Relaxed structures: Pb3SSeTe

In Pb3SSeTe, a fraction x of the Pb atoms was replaced by Sn. Every composition used one cell of 12 atoms with 6 of these sites, and the atoms and the lattice relaxed.

Pb3SSeTe (I4mm), relaxed in HSE06:
{"group": "I4mm", "cell": {"a": 4.406, "c": 19.073}, "sites": [["Pb", "2a", 0, 0, 0.0061], ["Pb", "2a", 0, 0, 0.3151], ["Pb", "2a", 0, 0, 0.6592], ["S", "2a", 0, 0, 0.1679], ["Se", "2a", 0, 0, 0.5094], ["Te", "2a", 0, 0, 0.8423]]}

Pb3SSeTe (I4mm), relaxed in r2SCAN:
{"group": "I4mm", "cell": {"a": 4.412, "c": 19.085}, "sites": [["Pb", "2a", 0, 0, 0.0062], ["Pb", "2a", 0, 0, 0.3154], ["Pb", "2a", 0, 0, 0.6592], ["S", "2a", 0, 0, 0.1679], ["Se", "2a", 0, 0, 0.509], ["Te", "2a", 0, 0, 0.8423]]}

Pb3SSeTe (I4mm), relaxed in r2SCAN+SOC:
{"group": "I4mm", "cell": {"a": 4.398, "c": 19.215}, "sites": [["Pb", "2a", 0, 0, 0.0059], ["Pb", "2a", 0, 0, 0.3125], ["Pb", "2a", 0, 0, 0.6583], ["S", "2a", 0, 0, 0.1676], ["Se", "2a", 0, 0, 0.5113], ["Te", "2a", 0, 0, 0.8443]]}

SnPb2SSeTe (Amm2), relaxed in PBEsol:
{"group": "Amm2", "cell": {"a": 6.114, "b": 6.113, "c": 18.338}, "sites": [["Pb", "2a", 0, 0, 0.3391], ["Pb", "2a", 0, 0, 0.6798], ["Pb", "2b", 0.5, 0, 0.4914], ["Pb", "2b", 0.5, 0, 0.8403], ["S", "2a", 0, 0, 0.836], ["S", "2b", 0.5, 0, 0.3256], ["Se", "2a", 0, 0, 0.4985], ["Se", "2b", 0.5, 0, 0.9998], ["Sn", "2a", 0, 0, 0.9927], ["Sn", "2b", 0.5, 0, 0.176], ["Te", "2a", 0, 0, 0.1595], ["Te", "2b", 0.5, 0, 0.6612]]}

SnPb2SSeTe (Amm2), relaxed in r2SCAN:
{"group": "Amm2", "cell": {"a": 6.188, "b": 6.186, "c": 18.872}, "sites": [["Pb", "2a", 0, 0, 0.3403], ["Pb", "2a", 0, 0, 0.6855], ["Pb", "2b", 0.5, 0, 0.4953], ["Pb", "2b", 0.5, 0, 0.8414], ["S", "2a", 0, 0, 0.8349], ["S", "2b", 0.5, 0, 0.3244], ["Se", "2a", 0, 0, 0.4925], ["Se", "2b", 0.5, 0, 0.9931], ["Sn", "2a", 0, 0, 0.9946], ["Sn", "2b", 0.5, 0, 0.1824], ["Te", "2a", 0, 0, 0.1564], ["Te", "2b", 0.5, 0, 0.6591]]}

SnPb2SSeTe (Amm2), relaxed in r2SCAN+SOC:
{"group": "Amm2", "cell": {"a": 6.174, "b": 6.17, "c": 18.928}, "sites": [["Pb", "2a", 0, 0, 0.3407], ["Pb", "2a", 0, 0, 0.6887], ["Pb", "2b", 0.5, 0, 0.4958], ["Pb", "2b", 0.5, 0, 0.8419], ["S", "2a", 0, 0, 0.8374], ["S", "2b", 0.5, 0, 0.3226], ["Se", "2a", 0, 0, 0.4912], ["Se", "2b", 0.5, 0, 0.9919], ["Sn", "2a", 0, 0, 0.9932], ["Sn", "2b", 0.5, 0, 0.1829], ["Te", "2a", 0, 0, 0.1556], ["Te", "2b", 0.5, 0, 0.6582]]}

Sn2PbSSeTe (I4mm), relaxed in HSE06:
{"group": "I4mm", "cell": {"a": 4.334, "c": 18.58}, "sites": [["Pb", "2a", 0, 0, 0.6589], ["S", "2a", 0, 0, 0.1748], ["Se", "2a", 0, 0, 0.5039], ["Sn", "2a", 0, 0, 0.0024], ["Sn", "2a", 0, 0, 0.3187], ["Te", "2a", 0, 0, 0.8413]]}

Sn2PbSSeTe (started in I4mm), relaxed in PBEsol:
{"group": "Fmm2", "cell": {"a": 6.055, "b": 6.056, "c": 18.156}, "sites": [["Pb", "4a", 0, 0, 0.6602], ["S", "4a", 0, 0, 0.1708], ["Se", "4a", 0, 0, 0.4991], ["Sn", "4a", 0, 0, 0.0074], ["Sn", "4a", 0, 0, 0.3227], ["Te", "4a", 0, 0, 0.8397]]}

Sn2PbSSeTe (I4mm), relaxed in r2SCAN+SOC:
{"group": "I4mm", "cell": {"a": 4.335, "c": 18.646}, "sites": [["Pb", "2a", 0, 0, 0.6587], ["S", "2a", 0, 0, 0.1745], ["Se", "2a", 0, 0, 0.5049], ["Sn", "2a", 0, 0, 0.0029], ["Sn", "2a", 0, 0, 0.317], ["Te", "2a", 0, 0, 0.8419]]}

Sn5PbS2Se2Te2 (Amm2), unstable to distortion according to a learned potential, relaxed in PBEsol:
{"group": "Amm2", "cell": {"a": 6.036, "b": 6.037, "c": 18.121}, "sites": [["Pb", "2b", 0.5, 0, 0.1602], ["S", "2a", 0, 0, 0.1698], ["S", "2b", 0.5, 0, 0.6697], ["Se", "2a", 0, 0, 0.5046], ["Se", "2b", 0.5, 0, 0.999], ["Sn", "2a", 0, 0, 0.0067], ["Sn", "2a", 0, 0, 0.3199], ["Sn", "2a", 0, 0, 0.6599], ["Sn", "2b", 0.5, 0, 0.5089], ["Sn", "2b", 0.5, 0, 0.8219], ["Te", "2a", 0, 0, 0.839], ["Te", "2b", 0.5, 0, 0.3404]]}

Sn5PbS2Se2Te2 (Amm2), unstable to distortion according to a learned potential, relaxed in r2SCAN:
{"group": "Amm2", "cell": {"a": 6.116, "b": 6.116, "c": 18.607}, "sites": [["Pb", "2b", 0.5, 0, 0.1587], ["S", "2a", 0, 0, 0.1727], ["S", "2b", 0.5, 0, 0.672], ["Se", "2a", 0, 0, 0.5109], ["Se", "2b", 0.5, 0, 0.0042], ["Sn", "2a", 0, 0, 0.0027], ["Sn", "2a", 0, 0, 0.3154], ["Sn", "2a", 0, 0, 0.6587], ["Sn", "2b", 0.5, 0, 0.5045], ["Sn", "2b", 0.5, 0, 0.8165], ["Te", "2a", 0, 0, 0.8417], ["Te", "2b", 0.5, 0, 0.3421]]}

Sn5PbS2Se2Te2 (Amm2), unstable to distortion according to a learned potential, relaxed in r2SCAN+SOC:
{"group": "Amm2", "cell": {"a": 6.114, "b": 6.114, "c": 18.599}, "sites": [["Pb", "2b", 0.5, 0, 0.1584], ["S", "2a", 0, 0, 0.1724], ["S", "2b", 0.5, 0, 0.6721], ["Se", "2a", 0, 0, 0.511], ["Se", "2b", 0.5, 0, 0.0045], ["Sn", "2a", 0, 0, 0.0031], ["Sn", "2a", 0, 0, 0.3149], ["Sn", "2a", 0, 0, 0.6589], ["Sn", "2b", 0.5, 0, 0.5046], ["Sn", "2b", 0.5, 0, 0.816], ["Te", "2a", 0, 0, 0.8417], ["Te", "2b", 0.5, 0, 0.3424]]}

Sn3SSeTe (I4mm), relaxed in HSE06:
{"group": "I4mm", "cell": {"a": 4.306, "c": 18.535}, "sites": [["S", "2a", 0, 0, 0.1703], ["Se", "2a", 0, 0, 0.5101], ["Sn", "2a", 0, 0, 0.0047], ["Sn", "2a", 0, 0, 0.3143], ["Sn", "2a", 0, 0, 0.6584], ["Te", "2a", 0, 0, 0.8422]]}

Sn3SSeTe (I4mm), relaxed in r2SCAN:
{"group": "I4mm", "cell": {"a": 4.31, "c": 18.587}, "sites": [["S", "2a", 0, 0, 0.1702], ["Se", "2a", 0, 0, 0.5106], ["Sn", "2a", 0, 0, 0.0046], ["Sn", "2a", 0, 0, 0.3138], ["Sn", "2a", 0, 0, 0.6584], ["Te", "2a", 0, 0, 0.8423]]}

Sn3SSeTe (I4mm), relaxed in r2SCAN+SOC:
{"group": "I4mm", "cell": {"a": 4.309, "c": 18.588}, "sites": [["S", "2a", 0, 0, 0.1701], ["Se", "2a", 0, 0, 0.5108], ["Sn", "2a", 0, 0, 0.0047], ["Sn", "2a", 0, 0, 0.3136], ["Sn", "2a", 0, 0, 0.6584], ["Te", "2a", 0, 0, 0.8424]]}
